Magnetic moments of EuTiGe3O9 (P-6c2)

The starting structure is that of BaTiSi3O9 (P-6c2), with Ba replaced by Eu, and Si replaced by Ge.

VASP relaxed the atoms and the lattice in PBE+U, with PBE PAW potentials (O, Ti_pv, Ge_d, Eu), a 520 eV cutoff, Gaussian smearing of 0.05 eV, U = 6 eV on Eu f and 4×4×2 k-points along the computed cell's own vectors. The spins are collinear and spin–orbit coupling is left out, so no moment has an orbital part. An atom's moment is the part within a sphere round it, so the atoms' moments needn't add up to the cell's. In a test, a search of spin orders like the one below ended with antiparallel spins for three in four known antiferromagnets, and with parallel ones for seven in eight ferromagnets.

Computing times, on virtual CPUs of a shared server
Method | k-points | Work | Runs | Total CPU time
PBE+U (VASP) | 4×4×2 | 1 cell of 28 atoms, relaxed | 4 | 6.9 h
A total includes any relaxation, mostly from another method's geometry, and further runs for band edges, spin states, other properties or references, whose cells and meshes can differ.

The PBE+U formation energy is against the pure elements, each relaxed by the same method. It includes the fitted corrections of Wang et al. (2021) that the Materials Project uses: −0.687 eV for each O. In a test on known compounds, such values lay typically 0.05 eV per atom from measured enthalpies, and over 0.18 in one case of ten. It doesn't show whether the crystal is stable against other compounds.

The crystal is hexagonal, P-6c2 (No. 188), with a = 6.757 Å, c = 10.360 Å. These and the sites are of the conventional cell, and the computed one has 28 atoms.

Element | Site | Position | Spin moment in PBE+U (μB)
O | 12l | 0.4086, 0.1088, 0.1064 | 0.00
O | 6k | 0.2689, 0.3885, 1/4 | 0.00
Ti | 2e | 2/3, 1/3, 0 | 0.00
Ge | 6k | 0.0313, 0.4356, 1/4 | 0.00
Eu | 2a | 0, 0, 0 | 6.74

Property | Method and value
Net spin moment of the 28-atom cell | PBE+U gives 14.00 μB
Formation energy | PBE+U gives −2.601 eV/atom
Volume | PBE+U gives 14.63 Å³ per atom

In PBE+U the state given has parallel spins, and a gap at the computed k-points. Its spins started with sizes of 0.6 μB on Ti and 7 μB on Eu. The crystal was first relaxed from a start with parallel spins, and one other pattern of signs was then tried at that geometry. The first state is the one given. The other had antiparallel spins that cancel, and lay within 1 meV per atom of Eu of it, above or below. So small a difference leaves the true order open. The relaxation kept the symmetry of the atoms and their starting spins. Any distortions of under 0.02 Å were then averaged out.